Relaxed structures: KFeCl3

Biaxial strain was applied to KFeCl3 in the (010) plane. Positive strain is tensile. The atoms and the rest of the lattice relaxed, so that the only stress is the imposed one.

KFeCl3 (Pnma), -1.5% biaxial strain in the (010) plane, spin-polarized, relaxed in PBEsol (GPAW):
{"group": "Pnma", "cell": {"a": 8.455, "b": 3.777, "c": 13.973}, "sites": [["Cl", "4c", 0.0231, 0.25, 0.9009], ["Cl", "4c", 0.1792, 0.25, 0.4954], ["Cl", "4c", 0.2238, 0.75, 0.7057], ["Fe", "4c", 0.161, 0.25, 0.0543], ["K", "4c", 0.0654, 0.75, 0.3289]]}

KFeCl3 (Pnma), -0.75% biaxial strain in the (010) plane, spin-polarized, relaxed in PBEsol (GPAW):
{"group": "Pnma", "cell": {"a": 8.519, "b": 3.681, "c": 14.079}, "sites": [["Cl", "4c", 0.028, 0.25, 0.8987], ["Cl", "4c", 0.1786, 0.25, 0.497], ["Cl", "4c", 0.2269, 0.75, 0.7046], ["Fe", "4c", 0.1524, 0.25, 0.0542], ["K", "4c", 0.0631, 0.75, 0.3287]]}

KFeCl3 (Pnma), +0.75% biaxial strain in the (010) plane, spin-polarized, relaxed in PBEsol (GPAW):
{"group": "Pnma", "cell": {"a": 8.648, "b": 3.644, "c": 14.292}, "sites": [["Cl", "4c", 0.0278, 0.25, 0.9001], ["Cl", "4c", 0.1795, 0.25, 0.4971], ["Cl", "4c", 0.2303, 0.75, 0.703], ["Fe", "4c", 0.1519, 0.25, 0.0538], ["K", "4c", 0.0601, 0.75, 0.3283]]}

KFeCl3 (Pnma), +1.5% biaxial strain in the (010) plane, spin-polarized, relaxed in PBEsol (GPAW):
{"group": "Pnma", "cell": {"a": 8.712, "b": 3.629, "c": 14.398}, "sites": [["Cl", "4c", 0.0275, 0.25, 0.9007], ["Cl", "4c", 0.1801, 0.25, 0.4971], ["Cl", "4c", 0.2319, 0.75, 0.7022], ["Fe", "4c", 0.1517, 0.25, 0.0535], ["K", "4c", 0.0586, 0.75, 0.3281]]}

KFeCl3 (Pnma), +1.5% biaxial strain in the (010) plane, other dimensions held, spin-polarized, relaxed in PBEsol (GPAW):
{"group": "Pnma", "cell": {"a": 8.712, "b": 3.663, "c": 14.398}, "sites": [["Cl", "4c", 0.0266, 0.25, 0.9013], ["Cl", "4c", 0.1808, 0.25, 0.4969], ["Cl", "4c", 0.232, 0.75, 0.702], ["Fe", "4c", 0.1523, 0.25, 0.0534], ["K", "4c", 0.0585, 0.75, 0.3281]]}
